Computed properties of Mg4LaIr2 (P42/mnm)

The starting structure is a calculated one from the Alexandria database (agm006029235).

The geometry is from r2SCAN (VASP, 450 eV cutoff) under symmetry constraints. Single-point runs followed with the hybrid HSE06 (VASP). Values from PBEsol (VASP) and the machine-learned potential PET-OMat-S follow a separate relaxation.

Computing times, on virtual CPUs of a shared AMD EPYC server
Method | k-points | One run
r2SCAN (VASP) | 4×4×8 | not given
r2SCAN (GPAW) | 4×4×8 | 14 min on 8 CPUs
PBEsol (VASP) | 4×4×8 | not given
v2-sregTM (VASP) | 4×4×8 | not given
r2SCAN+rVV10 (VASP) | 4×4×8 | not given
HSE06 (VASP) | 4×4×8 | not given
PET-OMat-S | n/a | under 1 s on 1 CPU
One run is the wall time to compute the 14-atom cell from scratch, at fixed geometry with those k-points, plus any analysis of its bands, orbitals and charges, which differs between methods. HSE06 (VASP) takes its exact exchange from every second k-point along each axis.

HSE06 tends to make a metal's bands too wide and its moments too large, so a GGA is often nearer to measurement. The density of states is a broadened average over interpolated bands, and can be 20% or more from the value at the Fermi level itself.

The crystal is tetragonal (P42/mnm). Its primitive cell in fractional coordinates:
a, b, c = 8.36, 8.36, 4.066 Å; α, β, γ = 90°, 90°, 90°
Mg 0.1623 0.5992 0
Mg 0.8377 0.4008 0
Mg 0.9008 0.6623 0.5
Mg 0.0992 0.3377 0.5
Mg 0.6623 0.9008 0.5
Mg 0.3377 0.0992 0.5
Mg 0.4008 0.8377 0
Mg 0.5992 0.1623 0
La 0 0 0
La 0.5 0.5 0.5
Ir 0.3086 0.3086 0
Ir 0.6914 0.6914 0
Ir 0.1914 0.8086 0.5
Ir 0.8086 0.1914 0.5

At 0 K, PBEsol finds no imaginary vibration at the zone centre.

Property | Method and value
Formation energy (eV/atom) | r2SCAN gives −0.463, PBEsol gives −0.361, PET-OMat-S gives −0.417
Volume per atom (Å³) | r2SCAN gives 20.30, PBEsol gives 20.07, PET-OMat-S gives 20.69
Bulk modulus (GPa) | PBEsol gives 79, PET-OMat-S gives 74
Density of states within 0.4 eV of E_F (states/eV per atom) | r2SCAN gives 0.39, HSE06 gives 0.30, PBEsol gives 0.40
Shear modulus (GPa) | PBEsol gives 31, PET-OMat-S gives 29
Debye temperature from elasticity (K) | PBEsol gives 251, PET-OMat-S gives 245

It has no band gap in r2SCAN. It has none in HSE06 either.